Relaxed structures: Sc2YInO6

Biaxial strain was applied to Sc2YInO6 in the (0001) plane. Positive strain is tensile. The atoms and the rest of the lattice relaxed, so that the only stress is the imposed one.

Sc2YInO6 (R3), relaxed in r2SCAN (VASP):
{"group": "R3", "cell": {"a": 5.498, "c": 14.494}, "sites": [["In", "3a", 0, 0, 0.3583], ["O", "9b", 0.0172, 0.7079, 0.7475], ["O", "9b", 0.0252, 0.3908, 0.9145], ["Sc", "3a", 0, 0, 0.145], ["Sc", "3a", 0, 0, 0.6463], ["Y", "3a", 0, 0, 0.8641]]}

Sc2YInO6 (R3), relaxed in LDA (Quantum ESPRESSO):
{"group": "R3", "cell": {"a": 5.421, "c": 14.208}, "sites": [["In", "3a", 0, 0, 0.3592], ["O", "9b", 0.0181, 0.7097, 0.7475], ["O", "9b", 0.0251, 0.3933, 0.9141], ["Sc", "3a", 0, 0, 0.1449], ["Sc", "3a", 0, 0, 0.6461], ["Y", "3a", 0, 0, 0.8651]]}

Sc2YInO6 (R3), +0.5% biaxial strain in the (0001) plane, relaxed in r2SCAN (VASP):
{"group": "R3", "cell": {"a": 5.525, "c": 14.422}, "sites": [["In", "3a", 0, 0, 0.3587], ["O", "9b", 0.0172, 0.7081, 0.7475], ["O", "9b", 0.0255, 0.3908, 0.9145], ["Sc", "3a", 0, 0, 0.145], ["Sc", "3a", 0, 0, 0.6459], ["Y", "3a", 0, 0, 0.8645]]}

Sc2YInO6 (R3), +0.5% biaxial strain in the (0001) plane, relaxed in LDA (Quantum ESPRESSO):
{"group": "R3", "cell": {"a": 5.448, "c": 14.132}, "sites": [["In", "3a", 0, 0, 0.6403], ["O", "9b", 0.0432, 0.6848, 0.9192], ["O", "9b", 0.0599, 0.3588, 0.4193], ["Sc", "3a", 0, 0, 0.3544], ["Sc", "3a", 0, 0, 0.8551], ["Y", "3a", 0, 0, 0.1345]]}

Sc2YInO6 (R3), +1% biaxial strain in the (0001) plane, relaxed in r2SCAN (VASP):
{"group": "R3", "cell": {"a": 5.553, "c": 14.352}, "sites": [["In", "3a", 0, 0, 0.6408], ["O", "9b", 0.0416, 0.6838, 0.9193], ["O", "9b", 0.0575, 0.3592, 0.4189], ["Sc", "3a", 0, 0, 0.3545], ["Sc", "3a", 0, 0, 0.8551], ["Y", "3a", 0, 0, 0.1352]]}

Sc2YInO6 (R3), +1% biaxial strain in the (0001) plane, relaxed in LDA (Quantum ESPRESSO):
{"group": "R3", "cell": {"a": 5.475, "c": 14.058}, "sites": [["In", "3a", 0, 0, 0.3601], ["O", "9b", 0.0181, 0.71, 0.7474], ["O", "9b", 0.0258, 0.3931, 0.914], ["Sc", "3a", 0, 0, 0.1448], ["Sc", "3a", 0, 0, 0.6452], ["Y", "3a", 0, 0, 0.8659]]}

Sc2YInO6 (R3), +1.5% biaxial strain in the (0001) plane, relaxed in r2SCAN (VASP):
{"group": "R3", "cell": {"a": 5.58, "c": 14.284}, "sites": [["In", "3a", 0, 0, 0.3596], ["O", "9b", 0.0171, 0.7085, 0.7473], ["O", "9b", 0.0261, 0.3907, 0.9144], ["Sc", "3a", 0, 0, 0.1449], ["Sc", "3a", 0, 0, 0.6451], ["Y", "3a", 0, 0, 0.8652]]}

Sc2YInO6 (R3), +1.5% biaxial strain in the (0001) plane, relaxed in LDA (Quantum ESPRESSO):
{"group": "R3", "cell": {"a": 5.502, "c": 13.984}, "sites": [["In", "3a", 0, 0, 0.3606], ["O", "9b", 0.018, 0.7101, 0.7473], ["O", "9b", 0.0261, 0.393, 0.9139], ["Sc", "3a", 0, 0, 0.1447], ["Sc", "3a", 0, 0, 0.6447], ["Y", "3a", 0, 0, 0.8663]]}

Sc2YInO6 (R3), +1.5% biaxial strain in the (0001) plane, other dimensions held, relaxed in r2SCAN (VASP):
{"group": "R3", "cell": {"a": 5.58, "c": 14.495}, "sites": [["In", "3a", 0, 0, 0.3585], ["O", "9b", 0.0169, 0.7079, 0.7476], ["O", "9b", 0.0258, 0.39, 0.9147], ["Sc", "3a", 0, 0, 0.1451], ["Sc", "3a", 0, 0, 0.6456], ["Y", "3a", 0, 0, 0.8639]]}

Sc2YInO6 (R3), +1.5% biaxial strain in the (0001) plane, other dimensions held, relaxed in LDA (Quantum ESPRESSO):
{"group": "R3", "cell": {"a": 5.502, "c": 14.208}, "sites": [["In", "3a", 0, 0, 0.3593], ["O", "9b", 0.0178, 0.7096, 0.7476], ["O", "9b", 0.0258, 0.3923, 0.9143], ["Sc", "3a", 0, 0, 0.1451], ["Sc", "3a", 0, 0, 0.6453], ["Y", "3a", 0, 0, 0.8648]]}
